Relaxed structures: Sr2RuNbO6

Biaxial strain was applied to Sr2RuNbO6 in the (001) plane. Positive strain is tensile. Indices refer to the conventional cell of the ordered crystal (P4/mmm). The atoms and the rest of the lattice relaxed, so that the only stress is the imposed one.

Sr2RuNbO6 (P4/mmm), -1.5% biaxial strain in the (001) plane, spin-polarized, relaxed in PBE (VASP):
{"group": "P4/mmm", "cell": {"a": 3.972, "c": 8.034}, "sites": [["Nb", "1b", 0, 0, 0.5], ["O", "2e", 0, 0.5, 0.5], ["O", "2f", 0, 0.5, 0], ["O", "2g", 0, 0, 0.2547], ["Ru", "1a", 0, 0, 0], ["Sr", "2h", 0.5, 0.5, 0.2267]]}

Sr2RuNbO6 (P4/mmm), -3% biaxial strain in the (001) plane, spin-polarized, relaxed in PBE (VASP):
{"group": "P4/mmm", "cell": {"a": 3.911, "c": 8.098}, "sites": [["Nb", "1b", 0, 0, 0.5], ["O", "2e", 0, 0.5, 0.5], ["O", "2f", 0, 0.5, 0], ["O", "2g", 0, 0, 0.2548], ["Ru", "1a", 0, 0, 0], ["Sr", "2h", 0.5, 0.5, 0.2259]]}

Sr2RuNbO6 (P4/mmm), -4.5% biaxial strain in the (001) plane, spin-polarized, relaxed in PBE (VASP):
{"group": "P4/mmm", "cell": {"a": 3.851, "c": 8.166}, "sites": [["Nb", "1b", 0, 0, 0.5], ["O", "2e", 0, 0.5, 0.5], ["O", "2f", 0, 0.5, 0], ["O", "2g", 0, 0, 0.2547], ["Ru", "1a", 0, 0, 0], ["Sr", "2h", 0.5, 0.5, 0.2251]]}

Sr2RuNbO6 (P4/mmm), -4.5% biaxial strain in the (001) plane, other dimensions held, spin-polarized, relaxed in PBE (VASP):
{"group": "P4/mmm", "cell": {"a": 3.851, "c": 7.975}, "sites": [["Nb", "1b", 0, 0, 0.5], ["O", "2e", 0, 0.5, 0.5], ["O", "2f", 0, 0.5, 0], ["O", "2g", 0, 0, 0.2537], ["Ru", "1a", 0, 0, 0], ["Sr", "2h", 0.5, 0.5, 0.2278]]}
